Computed properties of LaAuGa2 (Cmcm)

The starting structure is a calculated one from the Alexandria database (agm002274863).

Method
r2SCAN: meta-GGA DFT (our DFT code), gave the structure
PBEsol: plane-wave DFT (our DFT code), relaxed for itself
HSEsol+SOC: hybrid DFT (our DFT code), relaxed for itself

Computing times, on virtual CPUs of a shared AMD EPYC server
Method | k-points | One run
r2SCAN (our DFT code) | 9×9×6 | 1.7 min on 1 CPU
PBEsol (our DFT code) | 9×9×6 | 68 s on 1 CPU
r2SCAN+SOC (our DFT code) | 9×9×6 | 77 s on 4 CPUs
HSE06 (our DFT code) | 7×7×5 | 52 s on 6 CPUs
HSEsol+SOC (our DFT code) | 7×7×5 | 3.7 min on 16 CPUs
One run is the wall time to compute the 8-atom cell from scratch, at fixed geometry with those k-points, plus any analysis of its bands, orbitals and charges, which differs between methods.

HSEsol+SOC tends to make a metal's bands too wide and its moments too large, so a GGA is often nearer to measurement. HSEsol is HSE06's screened hybrid on PBEsol in place of PBE. The density of states is a broadened average over interpolated bands, and can be 20% or more from the value at the Fermi level itself.

Structure
The crystal is orthorhombic (Cmcm). Its primitive cell in JSON:
{"lattice_angstrom": [[2.3652, -5.2845, 0.0], [2.3652, 5.2845, 0.0], [0.0, 0.0, 6.7076]], "species": ["Ga", "Ga", "Ga", "Ga", "La", "La", "Au", "Au"], "fractional": [[0.6184, 0.3816, 0.0553], [0.3816, 0.6184, 0.9447], [0.3816, 0.6184, 0.5553], [0.6184, 0.3816, 0.4447], [0.8999, 0.1001, 0.25], [0.1001, 0.8999, 0.75], [0.2001, 0.7999, 0.25], [0.7999, 0.2001, 0.75]]}

Properties
Formation energy (eV/atom): r2SCAN gives −0.739, PBEsol gives −0.718
Volume per atom (Å³): r2SCAN gives 20.96, PBEsol gives 20.31, HSEsol+SOC gives 20.20
Bulk modulus (GPa): r2SCAN gives 86, PBEsol gives 91
Density of states within 0.4 eV of E_F (states/eV per atom): r2SCAN gives 0.32, PBEsol gives 0.35, HSEsol+SOC gives 0.26

It has no band gap in r2SCAN. It has none in HSE06 or HSEsol+SOC either. VdW-DF2 in the program VASP disagrees on the volume per atom, giving 24.24 Å³. PBEsol in the program GPAW has no result, as it didn't converge within the allowed steps.

Stability
At 0 K, PBEsol finds no imaginary vibration at the zone centre.